Relaxed structures: NbSnSe2Te2

Biaxial strain was applied to NbSnSe2Te2 in the (001) plane. Positive strain is tensile. Indices refer to the conventional cell of the ordered crystal (P2/m). The atoms and the rest of the lattice relaxed, so that the only stress is the imposed one.

NbSnSe2Te2 (P2/m), -1.5% biaxial strain in the (001) plane, relaxed in PBE+D3(BJ) (VASP):
{"group": "P2/m", "cell": {"a": 6.025, "b": 3.619, "c": 7.113, "beta": 90.36}, "sites": [["Nb", "1a", 0, 0, 0], ["Se", "2m", 0.25, 0, 0.2946], ["Sn", "1f", 0, 0.5, 0.5], ["Te", "2n", 0.2965, 0.5, 0.8366]]}

NbSnSe2Te2 (P2/m), -3% biaxial strain in the (001) plane, relaxed in PBE+D3(BJ) (VASP):
{"group": "P2/m", "cell": {"a": 5.933, "b": 3.564, "c": 7.179, "beta": 91.0}, "sites": [["Nb", "1a", 0, 0, 0], ["Se", "2m", 0.2535, 0, 0.2948], ["Sn", "1f", 0, 0.5, 0.5], ["Te", "2n", 0.2993, 0.5, 0.8366]]}

NbSnSe2Te2 (P2/m), -4.5% biaxial strain in the (001) plane, relaxed in PBE+D3(BJ) (VASP):
{"group": "P2/m", "cell": {"a": 5.842, "b": 3.509, "c": 7.26, "beta": 91.76}, "sites": [["Nb", "1a", 0, 0, 0], ["Se", "2m", 0.257, 0, 0.2944], ["Sn", "1f", 0, 0.5, 0.5], ["Te", "2n", 0.3015, 0.5, 0.8366]]}

NbSnSe2Te2 (P2/m), -4.5% biaxial strain in the (001) plane, other dimensions held, relaxed in PBE+D3(BJ) (VASP):
{"group": "P2/m", "cell": {"a": 5.842, "b": 3.509, "c": 7.058, "beta": 90.22}, "sites": [["Nb", "1a", 0, 0, 0], ["Se", "2m", 0.2581, 0, 0.7067], ["Sn", "1f", 0, 0.5, 0.5], ["Te", "2n", 0.3052, 0.5, 0.1687]]}
